Ti4MoCN4 (Imm2)

The starting structure is that of TiN (Fm-3m), with 1/5 of the N replaced by C and 1/5 of the Ti replaced by Mo in one ordered arrangement.

We optimised the atoms and lattice with plane-wave PBE, keeping the symmetry. For comparison we relaxed it with the machine-learned potential SevenNet-0.

Computing times, on virtual CPUs of a shared Intel Xeon (Granite Rapids) server
Method | k-points | One run
PBE | 11×11×11 | 3.7 min on 1 CPU
r2SCAN | 11×11×11 | 4.2 min on 1 CPU
SevenNet-0 | n/a | under 1 s on 1 CPU
One run is the wall time to compute the 10-atom cell from scratch, at fixed geometry with those k-points, plus any analysis of its bands, orbitals and charges, which differs between methods.

A machine-learned potential finds that this structure, once disturbed, distorts and gains at least 8 meV per atom. The density of states is a broadened average over interpolated bands, and can be 20% or more from the value at the Fermi level itself. The formation energy's elemental references include diamond-cubic C.

The crystal is orthorhombic (Imm2). Its primitive cell in POSCAR format:
Ti4MoCN4
1.0
0 0 3.012
4.2697 0 0
-2.1349 7.6114 -1.506
C N Ti Mo
1 4 4 1
Direct
0.4004 0.9004 0.8007
0.9968 0.4968 0.9935
0.6003 0.1003 0.2007
0.2033 0.7033 0.4067
0.7987 0.2987 0.5974
0.999 0.999 0.9981
0.1989 0.1989 0.3978
0.8023 0.8023 0.6045
0.3992 0.3992 0.7984
0.6011 0.6011 0.2022

Property | PBE | SevenNet-0
Formation energy (eV/atom) | −1.256 | −1.327
Volume per atom (Å³) | 9.79 | 9.76
Bulk modulus (GPa) | 284 | 279
Density of states at E_F (states/eV per atom) | 0.46 | n/a
Shear modulus (GPa) | 169 | 119

It has no band gap in PBE, and the states at the Fermi level are mainly Ti d and Mo d.

At 0 K, SevenNet-0 finds no imaginary vibration in a supercell of 80 atoms.